Relaxed structures: Mo3TlTe3

Films of Mo3TlTe3 with (0001) faces were cut to different thicknesses. Each has the bulk's composition, and bare surfaces. The in-plane lattice was held at the bulk's, and all atoms relaxed.

The (0001) surface of Mo3TlTe3 (P63/m), 4.6 Å film, relaxed in PBEsol (VASP):
14
Lattice="9.4233 0 0 -4.7116 8.1608 0 0 0 15.28" pbc="T T F"
Te 6.352 0.635 6.422
Te 2.086 2.342 6.422
Te 5.697 5.183 6.422
Mo -0.472 1.406 6.586
Mo 3.73 7.049 6.586
Mo -3.258 7.867 6.586
Tl 0 5.441 6.827
Tl 4.712 2.72 8.453
Mo 7.97 0.294 8.694
Mo 0.982 1.112 8.694
Mo 5.184 6.755 8.694
Te -0.986 2.978 8.858
Te 2.626 5.818 8.858
Te -1.64 7.526 8.858

The (0001) surface of Mo3TlTe3 (P63/m), 6.8 Å film, relaxed in PBEsol (VASP):
21
Lattice="9.4233 0 0 -4.7116 8.1608 0 0 0 17.5601" pbc="T T F"
Te 6.287 0.484 6.413
Te 1.988 2.474 6.413
Te 5.861 5.202 6.413
Mo -0.517 1.312 6.571
Tl 0 5.441 6.632
Mo 3.834 7.057 6.571
Mo -3.317 7.952 6.571
Mo 7.844 0.243 8.78
Mo 1 1.246 8.78
Tl 4.712 2.72 8.78
Te -1.152 2.996 8.78
Te 2.693 5.665 8.78
Mo 5.291 6.671 8.78
Te -1.541 7.66 8.78
Tl 0 5.441 10.928
Mo -0.517 1.312 10.989
Mo 3.834 7.057 10.989
Mo -3.317 7.952 10.989
Te 6.287 0.484 11.148
Te 1.988 2.474 11.148
Te 5.861 5.202 11.148

The (0001) surface of Mo3TlTe3 (P63/m), 9.1 Å film, relaxed in PBEsol (VASP):
28
Lattice="9.4233 0 0 -4.7116 8.1608 0 0 0 19.8401" pbc="T T F"
Te 6.289 0.516 6.406
Te 2.014 2.456 6.406
Te 5.832 5.188 6.406
Mo -0.515 1.299 6.55
Tl 0 5.441 6.57
Mo 3.844 7.066 6.55
Mo -3.329 7.957 6.55
Tl 4.712 2.72 8.467
Mo 7.886 0.299 8.786
Mo 1.028 1.182 8.786
Te -1.06 3.045 8.79
Te 2.604 5.721 8.79
Mo 5.222 6.68 8.786
Te -1.545 7.556 8.79
Te 6.256 0.605 11.05
Mo -0.51 1.481 11.054
Te 2.107 2.44 11.05
Te 5.771 5.116 11.05
Mo 3.684 6.979 11.054
Mo -3.174 7.862 11.054
Tl 0 5.441 11.373
Mo 8.041 0.204 13.29
Mo 0.868 1.095 13.29
Tl 4.712 2.72 13.27
Mo 5.226 6.862 13.29
Te -1.12 2.972 13.434
Te 2.698 5.704 13.434
Te -1.577 7.645 13.434

The (0001) surface of Mo3TlTe3 (P63/m), 11.4 Å film, relaxed in PBEsol (VASP):
35
Lattice="9.4233 0 0 -4.7116 8.1608 0 0 0 22.1201" pbc="T T F"
Te 6.298 0.521 6.405
Te 2.013 2.446 6.405
Te 5.823 5.194 6.405
Mo -0.503 1.327 6.579
Tl 0 5.441 6.623
Mo 3.814 7.062 6.579
Mo -3.311 7.933 6.579
Tl 4.712 2.72 8.547
Mo 7.878 0.257 8.764
Mo 0.995 1.21 8.764
Te -1.128 3.019 8.788
Te 2.661 5.674 8.788
Mo 5.262 6.695 8.764
Te -1.533 7.628 8.788
Te 6.214 0.548 11.06
Mo -0.526 1.423 11.06
Te 2.079 2.506 11.06
Te 5.842 5.107 11.06
Tl 0 5.441 11.06
Mo 3.743 6.994 11.06
Mo -3.217 7.905 11.06
Te -1.128 3.019 13.332
Te 2.661 5.674 13.332
Te -1.533 7.628 13.332
Mo 7.878 0.257 13.356
Mo 0.995 1.21 13.356
Mo 5.262 6.695 13.356
Tl 4.712 2.72 13.573
Mo -0.503 1.327 15.541
Tl 0 5.441 15.497
Mo 3.814 7.062 15.541
Mo -3.311 7.933 15.541
Te 6.298 0.521 15.715
Te 2.013 2.446 15.715
Te 5.823 5.194 15.715
